Relaxed structures: W3Ni2Al4

In W3Ni2Al4, every W atom was replaced by Ti, Mo or Ta. Each began in the structure of W3Ni2Al4, and the atoms and the lattice relaxed within its symmetry.

Ti3Ni2Al4 (C222), held on the lattice of W3Ni2Al4, relaxed in PBEsol (GPAW):
{"group": "C222", "cell": {"a": 4.717, "b": 8.053, "c": 6.669}, "sites": [["Al", "8l", 0.2493, 0.4113, 0.3367], ["Ni", "4g", 0, 0.1543, 0], ["Ti", "2b", 0, 0.5, 0], ["Ti", "4k", 0.25, 0.25, 0.6971]]}
